Relaxed structures: Ni3S4

In Ni3S4, one Ni atom in 12 (4-fold site) was replaced by Mg or Cu. All runs used one cell of 28 atoms, in which the atoms and the lattice relaxed.

Mg substituting for Ni (4-fold site) in Ni3S4 (I41/amd), 1 in 12, relaxed in r2SCAN:
{"group": "P-4m2", "cell": {"a": 6.712, "c": 9.547}, "sites": [["Mg", "1a", 0, 0, 0], ["Ni", "1c", 0.5, 0.5, 0.5], ["Ni", "2g", 0, 0.5, 0.2502], ["Ni", "4j", 0, 0.2531, 0.6182], ["Ni", "4k", 0.255, 0.5, 0.8703], ["S", "4j", 0, 0.2324, 0.3831], ["S", "4j", 0, 0.2822, 0.8522], ["S", "4k", 0.2358, 0.5, 0.6262], ["S", "4k", 0.2673, 0.5, 0.1164]]}

Mg substituting for Ni (4-fold site) in Ni3S4 (I41/amd), 1 in 12, relaxed in PBEsol:
{"group": "P-4m2", "cell": {"a": 6.651, "c": 9.462}, "sites": [["Mg", "1a", 0, 0, 0], ["Ni", "1c", 0.5, 0.5, 0.5], ["Ni", "2g", 0, 0.5, 0.2492], ["Ni", "4j", 0, 0.2535, 0.6176], ["Ni", "4k", 0.2554, 0.5, 0.8702], ["S", "4j", 0, 0.2318, 0.3826], ["S", "4j", 0, 0.2842, 0.8508], ["S", "4k", 0.2355, 0.5, 0.6267], ["S", "4k", 0.2676, 0.5, 0.115]]}

Cu substituting for Ni (4-fold site) in Ni3S4 (I41/amd), 1 in 12, relaxed in r2SCAN:
{"group": "P-4m2", "cell": {"a": 6.666, "c": 9.426}, "sites": [["Cu", "1a", 0, 0, 0], ["Ni", "1c", 0.5, 0.5, 0.5], ["Ni", "2g", 0, 0.5, 0.2503], ["Ni", "4j", 0, 0.2512, 0.6227], ["Ni", "4k", 0.2519, 0.5, 0.8731], ["S", "4j", 0, 0.233, 0.3832], ["S", "4j", 0, 0.273, 0.8618], ["S", "4k", 0.2344, 0.5, 0.6306], ["S", "4k", 0.2671, 0.5, 0.1168]]}

Cu substituting for Ni (4-fold site) in Ni3S4 (I41/amd), 1 in 12, relaxed in PBEsol:
{"group": "P-4m2", "cell": {"a": 6.606, "c": 9.335}, "sites": [["Cu", "1a", 0, 0, 0], ["Ni", "1c", 0.5, 0.5, 0.5], ["Ni", "2g", 0, 0.5, 0.2502], ["Ni", "4j", 0, 0.2512, 0.6227], ["Ni", "4k", 0.252, 0.5, 0.8732], ["S", "4j", 0, 0.2324, 0.3832], ["S", "4j", 0, 0.2735, 0.8617], ["S", "4k", 0.2338, 0.5, 0.631], ["S", "4k", 0.2676, 0.5, 0.1163]]}
